Relaxed structures: NdSeF

Films of NdSeF with (100) faces were cut to different thicknesses. Each has the bulk's composition, and bare surfaces. The in-plane lattice was held at the bulk's, and all atoms relaxed.

The (100) surface of NdSeF (P4/nmm), 6.0 Å film, spin-polarized, relaxed in PBEsol:
9
Lattice="3.9924 0 0 0 7.0289 0 0 0 16.9925" pbc="T T F"
F 0 0.952 5.513
Nd 1.996 1.429 6.507
Se 1.996 4.3 6.466
Se 0 2.065 8.496
Nd 0 4.948 8.496
F 1.996 6.771 8.496
Nd 1.996 1.429 10.486
Se 1.996 4.3 10.527
F 0 0.952 11.479

The (100) surface of NdSeF (P4/nmm), 8.0 Å film, spin-polarized, relaxed in PBEsol:
12
Lattice="3.9924 0 0 0 7.0289 0 0 0 18.9888" pbc="T T F"
F 0 0.516 6.047
Se 1.996 4.175 6.055
Nd 1.996 1.471 6.718
Nd 0 5.114 7.933
F 1.996 6.559 7.923
Se 0 2.274 8.714
Se 1.996 4.755 10.275
F 0 0.47 11.066
Nd 1.996 1.915 11.056
Nd 0 5.558 12.271
Se 0 2.854 12.934
F 1.996 6.513 12.942
